Crystal record: Ca4Au6In2AlGa7 (I-42m)

This crystal was derived from Ca2Au3InGa4 (P-4m2) by replacing 12.5% of the Ga by Al in an ordered pattern.

Method
The geometry is from r2SCAN (VASP, 450 eV cutoff) under symmetry constraints. Values from the machine-learned potential PET-OMat-S follow a separate relaxation.

Computing times, on virtual CPUs of a shared AMD EPYC server
Method | k-points | One run
r2SCAN (VASP) | 6×6×6 | 5 min on 16 CPUs
PET-OMat-S | n/a | under 1 s on 1 CPU
One run is the wall time to compute the 20-atom cell from scratch, at fixed geometry with those k-points, plus any analysis of its bands, orbitals and charges, which differs between methods.

The density of states is a broadened average over interpolated bands, and can be 20% or more from the value at the Fermi level itself.

Structure
data_Ca4Au6In2AlGa7
_symmetry_space_group_name_H-M 'I-42m'
_symmetry_Int_Tables_number 121
_cell_length_a 6.074
_cell_length_b 6.074
_cell_length_c 22.481
_cell_angle_alpha 90
_cell_angle_beta 90
_cell_angle_gamma 90
loop_
_atom_site_label
_atom_site_fract_x
_atom_site_fract_y
_atom_site_fract_z
Ca1 0.251 0.251 0.122
Al1 0 0 0
Ga1 0 0 0.5
Ga2 0 0.5 0
Ga3 0.2503 0.2503 0.324
In1 0 0 0.2501
Au1 0 0.5 0.25
Au2 0.2532 0.2532 0.4351

Properties
Property | Method and value
Formation energy (eV/atom) | r2SCAN gives −0.588, PET-OMat-S gives −0.525
Volume per atom (Å³) | r2SCAN gives 20.73, PET-OMat-S gives 21.42
Bulk modulus (GPa) | PET-OMat-S gives 65
Density of states within 0.4 eV of E_F (states/eV per atom) | r2SCAN gives 0.38

It has no band gap in r2SCAN.

Stability
At 0 K, PET-OMat-S finds no imaginary vibration in a supercell of 80 atoms. Its r2SCAN energy of mixing from Ca2Au3InGa4 and Ca2Au3InAl4 in the P-4m2 structure is −9 meV/atom.